Relaxed structures: HInO2

Films of HInO2 were cut with (100) or (110) faces. Each has the bulk's composition, and bare surfaces. The in-plane lattice was held at the bulk's, and all atoms relaxed.

The (100) surface of HInO2 (Pmn21), 11.7 Å film, relaxed in PBE:
28
Lattice="4.6514 0 0 0 5.373 0 0 0 23.0071" pbc="T T F"
H 0.897 2.953 6.314
O 2.15 1.84 6.425
O 0.172 3.659 6.435
In 1.253 0.053 6.712
In 3.352 2.662 8.035
O 4.53 0.76 8.244
O 2.494 4.615 8.223
H 3.713 0.106 8.257
O 2.237 1.934 9.808
H 0.894 2.805 9.798
O 0.075 3.424 9.805
In 1.285 5.367 9.882
H 3.751 0.097 11.504
O 4.58 0.72 11.504
In 3.384 2.668 11.504
O 2.466 4.625 11.504
In 1.285 5.367 13.125
O 2.237 1.934 13.199
H 0.894 2.805 13.209
O 0.075 3.424 13.202
H 3.713 0.106 14.75
O 4.53 0.76 14.764
O 2.494 4.615 14.784
In 3.352 2.662 14.972
In 1.253 0.053 16.295
O 2.15 1.84 16.582
O 0.172 3.659 16.572
H 0.897 2.953 16.693

The (100) surface of HInO2 (Pmn21), 11.7 Å film, relaxed in r2SCAN:
28
Lattice="4.6035 0 0 0 5.2943 0 0 0 23.0071" pbc="T T F"
H 0.871 2.897 6.395
O 2.136 1.806 6.497
O 0.156 3.593 6.533
In 1.236 0.046 6.77
In 3.327 2.627 8.081
H 3.679 0.112 8.305
O 4.488 0.753 8.288
O 2.458 4.542 8.266
O 2.228 1.901 9.827
H 0.884 2.773 9.819
O 0.075 3.383 9.827
In 1.272 5.292 9.902
H 3.717 0.105 11.504
O 4.536 0.721 11.504
In 3.355 2.632 11.504
O 2.435 4.552 11.504
In 1.272 5.292 13.105
O 2.228 1.901 13.18
H 0.884 2.773 13.188
O 0.075 3.383 13.18
H 3.679 0.112 14.702
O 4.488 0.753 14.719
O 2.458 4.542 14.741
In 3.327 2.627 14.926
In 1.236 0.046 16.237
O 2.136 1.806 16.51
O 0.156 3.593 16.474
H 0.871 2.897 16.612

The (110) surface of HInO2 (Pmn21), 13.6 Å film, relaxed in PBE:
40
Lattice="5.373 0 0 0 5.7239 0 0 0 25.1124" pbc="T T F"
O 0.834 4.761 6.527
O 1.964 2.01 6.59
H 0.157 5.435 6.83
In 0.139 2.838 7.188
H 2.838 3.044 7.157
In 2.605 0.156 7.266
O 3.475 3.778 7.631
O 4.611 0.915 7.687
O 1.949 0.016 9.3
O 0.753 2.856 9.314
In 5.355 0.781 9.755
H 0.131 3.543 9.791
In 2.712 3.82 9.891
H 2.795 1.085 10.019
O 4.641 4.597 10.449
O 3.431 1.768 10.468
O 0.732 0.911 11.923
O 1.968 3.808 11.94
H 0.123 1.588 12.406
In 0.015 4.578 12.492
In 2.701 1.902 12.621
H 2.81 4.892 12.707
O 4.655 2.672 13.172
O 3.419 5.569 13.19
O 0.744 4.712 14.644
O 1.955 1.883 14.663
H 0.108 5.394 15.093
In 0.025 2.66 15.222
H 2.818 2.937 15.322
In 2.668 5.699 15.358
O 4.636 0.74 15.813
O 3.439 3.624 15.799
O 1.924 5.564 17.425
O 0.789 2.702 17.481
In 5.292 0.599 17.846
In 2.826 3.642 17.925
H 0.151 3.435 17.955
H 2.843 1.045 18.282
O 4.65 4.469 18.523
O 3.521 1.718 18.585

The (110) surface of HInO2 (Pmn21), 13.6 Å film, relaxed in r2SCAN:
40
Lattice="5.2943 0 0 0 5.6606 0 0 0 25.1124" pbc="T T F"
O 0.829 4.704 6.612
O 1.93 1.986 6.693
H 0.16 5.378 6.892
H 2.773 2.977 7.225
In 2.575 0.14 7.335
In 0.118 2.809 7.264
O 3.42 3.724 7.697
O 4.534 0.908 7.756
O 1.914 0.002 9.338
O 0.745 2.816 9.358
In 5.28 0.768 9.794
H 0.136 3.496 9.835
In 2.676 3.766 9.916
H 2.762 1.066 10.055
O 3.391 1.743 10.496
O 4.566 4.549 10.482
O 0.734 0.901 11.932
O 1.933 3.758 11.939
H 0.132 1.57 12.41
In 0.018 4.529 12.495
In 2.665 1.879 12.617
H 2.779 4.838 12.703
O 4.58 2.65 13.173
O 3.381 5.507 13.18
O 1.919 1.859 14.63
O 0.744 4.665 14.617
H 0.114 5.342 15.057
In 0.029 2.642 15.196
H 2.783 2.912 15.277
In 2.633 5.64 15.318
O 4.561 0.745 15.774
O 3.392 3.592 15.755
O 0.773 2.684 17.415
O 1.887 5.5 17.356
In 5.223 0.607 17.778
In 2.765 3.599 17.848
H 0.126 3.431 17.888
H 2.807 1.03 18.221
O 4.577 4.422 18.419
O 3.476 1.704 18.501
